Relaxed structures: MnBiSbTe4

Sheets with different numbers of (0001) layers were taken from layered MnBiSbTe4, stacked as in the bulk. Each sheet stands free in vacuum, and its atoms and in-plane lattice relaxed.

A sheet of MnBiSbTe4 (R3m), 1 layer, spin-polarized, relaxed in PBE+D3(BJ) (VASP):
7
Lattice="4.224 0 0 -2.112 3.6581 0 0 0 23.6933" pbc="T T F"
Te 0 0 6.476
Bi 0 2.439 8.265
Te 2.112 1.219 10.437
Mn 0 0 11.948
Te 0 2.439 13.469
Sb 2.112 1.219 15.519
Te 0 0 17.22

A sheet of MnBiSbTe4 (R3m), 2 layers, spin-polarized, relaxed in PBE+D3(BJ) (VASP):
14
Lattice="4.2335 0 0 -2.1167 3.6663 0 0 0 37.0404" pbc="T T F"
Te 0 0 6.469
Bi 0 2.444 8.253
Te 2.117 1.222 10.423
Mn 0 0 11.927
Te 0 2.444 13.442
Sb 2.117 1.222 15.48
Te 0 0 17.185
Te 0 2.444 19.853
Bi 2.117 1.222 21.651
Te 0 0 23.813
Mn 0 2.444 25.319
Te 2.117 1.222 26.832
Sb 0 0 28.879
Te 0 2.444 30.573
